Relaxed structures: RuZnB4

Films of RuZnB4 with (110) faces were cut to different thicknesses. Each has the bulk's composition, and bare surfaces. Indices refer to the conventional cell of the ordered crystal (Pmm2). The in-plane lattice was held at the bulk's, and all atoms relaxed.

The (110) surface of RuZnB4 (Pmm2), 7.3 Å film, relaxed in PBE (GPAW):
18
Lattice="4.0715 0 0 0 5.5519 0 0 0 18.81" pbc="T T F"
B 2.726 3.35 6.622
Zn 3.688 1.381 6.792
B 1.611 2.174 6.787
B 2.724 4.941 6.921
Ru 0.697 4.105 7.022
B 1.606 0.594 7.306
B 2.273 0.908 8.944
B 1.201 3.703 9.041
Ru 0.309 0.139 9.405
Zn 3.282 2.915 9.405
B 1.201 2.128 9.769
B 2.273 4.923 9.866
B 1.606 5.236 11.504
Ru 0.697 1.726 11.788
B 2.724 0.89 11.889
B 1.611 3.657 12.023
Zn 3.688 4.45 12.018
B 2.726 2.481 12.188
